Relaxed structures: TiNbN2

A uniaxial stress strained TiNbN2 along [0001]. Positive strain is tensile. The atoms and the rest of the lattice relaxed, so that the only stress is the imposed one.

TiNbN2 (P-6m2), +1% uniaxial strain along [0001], relaxed in PBEsol (Quantum ESPRESSO):
{"group": "P-6m2", "cell": {"a": 2.931, "c": 5.349}, "sites": [["N", "2g", 0, 0, 0.2546], ["Nb", "1c", "1/3", "2/3", 0], ["Ti", "1f", "2/3", "1/3", 0.5]]}

TiNbN2 (P-6m2), +2% uniaxial strain along [0001], relaxed in PBEsol (Quantum ESPRESSO):
{"group": "P-6m2", "cell": {"a": 2.925, "c": 5.402}, "sites": [["N", "2g", 0, 0, 0.2545], ["Nb", "1c", "1/3", "2/3", 0], ["Ti", "1f", "2/3", "1/3", 0.5]]}

TiNbN2 (P-6m2), +3% uniaxial strain along [0001], relaxed in PBEsol (Quantum ESPRESSO):
{"group": "P-6m2", "cell": {"a": 2.92, "c": 5.455}, "sites": [["N", "2g", 0, 0, 0.2544], ["Nb", "1c", "1/3", "2/3", 0], ["Ti", "1f", "2/3", "1/3", 0.5]]}

TiNbN2 (P-6m2), +3% uniaxial strain along [0001], other dimensions held, relaxed in PBEsol (Quantum ESPRESSO):
{"group": "P-6m2", "cell": {"a": 2.936, "c": 5.455}, "sites": [["N", "2g", 0, 0, 0.254], ["Nb", "1c", "1/3", "2/3", 0], ["Ti", "1f", "2/3", "1/3", 0.5]]}
